Crystal record: Mg5ZnS2Se2Te2 (P1)

Mg5ZnS2Se2Te2 was modelled from Cd3SSeTe (Cm; itself made from CdS by substitution) by replacing Cd by Zn, then replacing 83.3% of the Zn by Mg in an ordered pattern.

We optimised the atoms and lattice with plane-wave r2SCAN in our DFT code. We then ran the hybrid HSE06 (VASP) on the result. For comparison we relaxed it with PBEsol (our DFT code).

Computing times, on virtual CPUs of a shared AMD EPYC server
Method | k-points | One run
r2SCAN (our DFT code) | 4×4×4 | 2.4 min on 1 CPU
PBEsol (our DFT code) | 4×4×4 | 1.7 min on 1 CPU
rMS-RPBEl (VASP) | 4×4×4 | not given
r2SCANh (VASP) | 3×2×2 | not given
HSE06 (VASP) | 3×2×2 | not given
One run is the wall time to compute the 12-atom cell from scratch, at fixed geometry with those k-points, plus any analysis of its bands, orbitals and charges, which differs between methods.

Spin-orbit coupling is left out of the properties listed below, though the crystal holds Te. The formation energy's elemental references include the S8 molecule.

Property | Method and value
Band gap (eV) | r2SCAN gives 2.28, HSE06 gives 2.59, PBEsol gives 1.61
Formation energy (eV/atom) | r2SCAN gives −1.257, PBEsol gives −1.031
Volume per atom (Å³) | r2SCAN gives 26.55, PBEsol gives 26.25
Mean static permittivity | r2SCAN gives 7.5, PBEsol gives 8.1
Bulk modulus (GPa) | PBEsol gives 48

In r2SCAN the gap is indirect; the valence edge is mainly Te p.

At 0 K, r2SCAN finds no imaginary vibration at the zone centre. Its r2SCAN energy of mixing from Zn3SSeTe and Mg3SSeTe in the Cm structure is +16 meV/atom.

The crystal is triclinic (P1). Its primitive cell in fractional coordinates:
a, b, c = 7.269, 7.268, 7.349 Å; α, β, γ = 80.58°, 119.77°, 109.04°
S 0.2088 0.6394 0.6598
S 0.6914 0.1206 0.6604
Se 0.547 0.6225 0.338
Se 0.0528 0.1218 0.3502
Mg 0.9727 0.0169 0.9902
Mg 0.4761 0.5216 0.9844
Mg 0.1907 0.4981 0.3685
Mg 0.6823 0.9951 0.3638
Mg 0.8393 0.4844 0.6467
Zn 0.336 0.9896 0.6512
Te 0.8799 0.6194 0.9991
Te 0.3732 0.1207 0.9876